Relaxed structures: K2PdTe2

One point defect at a time was put into K2PdTe2: K-on-Te antisite; H interstitial; He interstitial. The perfect cell has 35 atoms. Its lattice was held, and the atoms relaxed.

K2PdTe2 (C2/m), relaxed in r2SCAN:
{"group": "C2/m", "cell": {"a": 8.897, "b": 10.287, "c": 4.018, "beta": 116.84}, "sites": [["K", "4g", 0, 0.2986, 0], ["Pd", "2c", 0, 0, 0.5], ["Te", "4i", 0.2208, 0, 0.2206]]}

K2PdTe2 (C2/m), relaxed in PBEsol:
{"group": "C2/m", "cell": {"a": 8.733, "b": 10.251, "c": 3.989, "beta": 117.18}, "sites": [["K", "4g", 0, 0.2975, 0], ["Pd", "2c", 0, 0, 0.5], ["Te", "4i", 0.2223, 0, 0.222]]}

K2PdTe2 (C2/m), relaxed in r2SCAN+D3(BJ):
{"group": "C2/m", "cell": {"a": 8.801, "b": 10.137, "c": 3.994, "beta": 116.99}, "sites": [["K", "4g", 0, 0.2987, 0], ["Pd", "2c", 0, 0, 0.5], ["Te", "4i", 0.2236, 0, 0.2239]]}

A neutral K-on-Te antisite in K2PdTe2 (C2/m), 35-atom cell, relaxed in r2SCAN:
35
Lattice="0 0 10.2875 -8.035 7.9384 0 -10.0438 -3.9692 5.1437" pbc="T T T"
K -6.056 3.956 2.033
K -7.734 0.221 2.934
K -3.911 -0.061 3.052
K -8.037 7.735 3.151
Te -6.085 -2.202 5.144
K -10.114 -1.735 5.144
Te -10.067 1.99 5.144
Te -14.056 2.085 5.144
Te -5.919 2.163 5.144
Pd -8.029 3.805 5.144
Pd -16.054 3.88 5.144
Pd -12.109 3.857 5.144
Te -10.048 5.59 5.144
Te -6.061 5.618 5.144
K -8.037 7.735 7.137
K -3.911 -0.061 7.236
K -12.291 0.192 7.396
K -7.734 0.221 7.353
K -14.145 3.949 8.17
K -10.083 3.973 8.223
K -6.056 3.956 8.254
Te -11.955 -1.752 10.287
Te -8.027 -1.685 10.287
Pd -2.089 -0.177 10.287
Pd -14.014 -0.002 10.287
Pd -10.02 0.078 10.287
Pd -5.995 0.078 10.287
Te -3.876 1.828 10.287
Te -12.057 1.857 10.287
Te -8.033 1.872 10.287
Te -12.23 6.095 10.287
Te -8.043 6.211 10.287
K -14.145 3.949 12.405
K -10.083 3.973 12.352
K -12.291 0.192 13.179

A neutral K-on-Te antisite in K2PdTe2 (C2/m), 35-atom cell, relaxed in PBEsol:
35
Lattice="0 0 10.2514 -7.9788 7.7681 0 -9.9735 -3.884 5.1257" pbc="T T T"
K -6.011 3.864 2.042
K -7.691 0.219 2.914
K -3.884 -0.058 3.035
K -7.982 7.572 3.124
Te -6.028 -2.162 5.126
K -10.033 -1.687 5.126
Te -13.956 2.022 5.126
Te -10.001 1.955 5.126
Te -5.88 2.099 5.126
Pd -7.975 3.716 5.126
Pd -15.94 3.789 5.126
Pd -12.018 3.769 5.126
Te -9.974 5.476 5.126
Te -6.023 5.505 5.126
K -7.982 7.572 7.127
K -3.884 -0.058 7.216
K -7.691 0.219 7.337
K -12.192 0.187 7.381
K -14.05 3.862 8.134
K -10.016 3.893 8.184
K -6.011 3.864 8.209
Te -11.873 -1.721 10.251
Te -7.968 -1.652 10.251
Pd -2.066 -0.176 10.251
Pd -13.917 -0.001 10.251
Pd -9.953 0.083 10.251
Pd -5.96 0.095 10.251
Te -11.974 1.832 10.251
Te -3.853 1.792 10.251
Te -7.986 1.852 10.251
Te -12.148 5.969 10.251
Te -7.981 6.048 10.251
K -10.016 3.893 12.319
K -14.05 3.862 12.369
K -12.192 0.187 13.121

A neutral H interstitial in K2PdTe2 (C2/m), 35-atom cell, relaxed in r2SCAN:
36
Lattice="0 0 10.2875 -8.035 7.9384 0 -10.0438 -3.9692 5.1437" pbc="T T T"
K -5.97 3.942 2.055
K -8.008 -0.025 3.037
K -8.018 7.908 3.038
K -3.955 0.031 3.093
Te -10.027 -2.216 5.108
Te -5.952 -2.206 5.116
Te -14.04 2.195 5.121
Te -10.007 2.176 5.111
Te -6.026 2.184 5.125
Pd -12.017 3.937 5.117
Pd -4.01 3.949 5.122
Pd -16.03 3.989 5.107
Pd -8.013 3.96 5.119
Te -10.028 5.711 5.123
Te -6.008 5.722 5.114
K -12.025 0.002 7.199
K -8.026 -0.04 7.171
K -3.985 0.013 7.219
K -8.013 7.915 7.182
K -9.966 3.873 8.1
K -14.059 3.94 8.167
K -5.96 3.948 8.18
Te -8.086 1.818 10.225
Te -7.965 6.167 10.241
Te -12.021 -1.752 10.28
Te -8.067 -1.771 10.255
Pd -10.039 0.02 10.254
Pd -6.083 0.036 10.302
Pd -1.937 -0.028 10.282
Te -3.948 1.743 10.309
Te -12.052 1.754 10.261
Te -11.76 6.008 10.28
H -5.232 -1.123 11.098
K -14.056 3.925 12.357
K -9.942 3.884 12.407
K -12.034 0.002 13.342

A neutral H interstitial in K2PdTe2 (C2/m), 35-atom cell, relaxed in PBEsol:
36
Lattice="0 0 10.2514 -7.9788 7.7681 0 -9.9735 -3.884 5.1257" pbc="T T T"
K -5.933 3.865 2.062
K -7.947 -0.037 3.016
K -7.961 7.722 3.011
K -3.907 0.067 3.092
Te -9.972 -2.16 5.088
Te -5.902 -2.157 5.088
Te -13.955 2.125 5.102
Te -9.917 2.119 5.083
Te -5.986 2.135 5.104
Pd -11.935 3.831 5.093
Pd -15.925 3.907 5.084
Pd -7.953 3.892 5.093
Pd -3.97 3.865 5.099
Te -9.975 5.596 5.099
Te -5.954 5.62 5.091
K -7.967 -0.059 7.143
K -11.934 0.019 7.182
K -3.953 0.036 7.187
K -7.96 7.729 7.168
K -9.89 3.786 8.063
K -13.961 3.852 8.116
K -5.919 3.876 8.129
Te -8.017 -1.755 10.219
Te -11.912 -1.714 10.244
Pd -9.949 0.033 10.211
Pd -1.942 -0.031 10.249
Te -11.954 1.741 10.217
Te -7.974 1.767 10.178
Te -11.754 5.906 10.228
Te -7.926 6.017 10.201
Pd -5.999 -0.012 10.275
Te -3.917 1.725 10.272
H -5.265 -1.121 11.219
K -13.962 3.821 12.328
K -9.884 3.811 12.349
K -11.943 0.019 13.278

A neutral He interstitial in K2PdTe2 (C2/m), 35-atom cell, relaxed in r2SCAN:
36
Lattice="0 0 10.2875 -8.035 7.9384 0 -10.0438 -3.9692 5.1437" pbc="T T T"
K -6.044 3.964 2.1
K -8.019 0.003 3.072
K -4.019 0.01 3.098
Te -10.043 5.679 4.956
Te -10.044 2.198 5.105
Pd -12.054 3.946 5.105
Pd -8.035 3.949 5.112
Te -10.039 -2.209 5.171
Te -6.013 -2.221 5.155
Te -14.073 2.205 5.177
Te -6.026 2.204 5.18
Pd -16.065 3.975 5.173
Pd -4.019 3.956 5.169
Te -6.026 5.711 5.166
K -12.058 -0.015 7.229
K -8.054 -0.009 7.212
K -4.098 0.039 7.228
He -10.039 6.677 7.858
K -10.037 -3.963 8.237
K -14.067 3.969 8.235
K -10.052 3.953 8.157
K -6.03 3.981 8.245
Te -12.051 -1.766 10.323
Te -8.027 -1.75 10.29
Pd -10.044 -0.008 10.292
Pd -6.029 0.01 10.301
Te -12.056 1.74 10.28
Te -8.042 1.754 10.264
Te -4.021 1.762 10.325
Te -12.062 6.196 10.35
Te -8.029 6.196 10.347
Pd -2.009 0.02 10.402
K -10.042 3.925 12.284
K -9.952 -3.923 12.365
K -14.029 3.958 12.382
K -12.062 0 13.375

A neutral He interstitial in K2PdTe2 (C2/m), 35-atom cell, relaxed in PBEsol:
36
Lattice="0 0 10.2514 -7.9788 7.7681 0 -9.9735 -3.884 5.1257" pbc="T T T"
K -6.005 3.883 2.105
K -7.961 0.004 3.049
K -3.991 0.014 3.075
Te -9.975 5.57 4.934
Te -5.968 -2.161 5.137
Te -9.973 2.138 5.084
Pd -11.97 3.86 5.088
Pd -7.979 3.866 5.095
Te -5.984 5.601 5.148
Te -9.966 -2.144 5.153
Te -13.977 2.148 5.162
Te -5.986 2.147 5.164
Pd -15.953 3.894 5.155
Pd -3.991 3.872 5.153
K -11.976 -0.018 7.216
K -7.996 -0.012 7.199
K -4.07 0.045 7.216
He -9.97 6.483 7.823
K -9.98 3.837 8.117
K -9.966 -3.876 8.196
K -13.966 3.888 8.195
K -5.99 3.901 8.205
Te -11.971 1.714 10.245
Te -7.985 1.728 10.228
Te -11.967 -1.739 10.289
Te -7.97 -1.724 10.254
Pd -9.974 -0.008 10.256
Pd -5.986 0.012 10.264
Te -3.996 1.742 10.289
Te -11.973 6.059 10.311
Te -7.978 6.059 10.309
Pd -1.995 0.03 10.367
K -9.882 -3.836 12.335
K -9.971 3.843 12.252
K -13.929 3.875 12.351
K -11.979 0.002 13.317

A neutral He interstitial in K2PdTe2 (C2/m), 35-atom cell, relaxed in r2SCAN+D3(BJ):
36
Lattice="0 0 10.1373 -7.9884 7.842 0 -9.9855 -3.921 5.0687" pbc="T T T"
K -6.007 3.912 2.066
K -7.975 0.001 3.027
K -4.001 0.015 3.053
Te -9.986 5.636 4.883
Te -9.987 2.153 5.036
Pd -11.985 3.901 5.034
Pd -7.989 3.905 5.039
Te -9.981 -2.163 5.091
Te -5.981 -2.172 5.078
Te -13.99 2.157 5.103
Te -5.995 2.157 5.103
Pd -15.973 3.925 5.096
Pd -3.995 3.906 5.092
Te -5.989 5.663 5.087
K -11.984 -0.017 7.123
K -8.007 -0.009 7.106
K -4.075 0.031 7.119
He -9.982 6.621 7.747
K -9.992 3.917 8.043
K -9.974 -3.911 8.117
K -13.979 3.922 8.115
K -5.995 3.931 8.124
Te -7.978 -1.752 10.14
Pd -9.986 -0.011 10.142
Pd -5.993 0.009 10.149
Te -11.985 1.739 10.129
Te -7.996 1.752 10.113
Te -11.981 -1.77 10.173
Te -3.997 1.762 10.171
Te -11.992 6.097 10.201
Te -7.983 6.096 10.197
Pd -1.997 0.019 10.258
K -9.985 3.874 12.107
K -13.953 3.905 12.2
K -17.884 3.953 12.181
K -11.993 -0.002 13.18
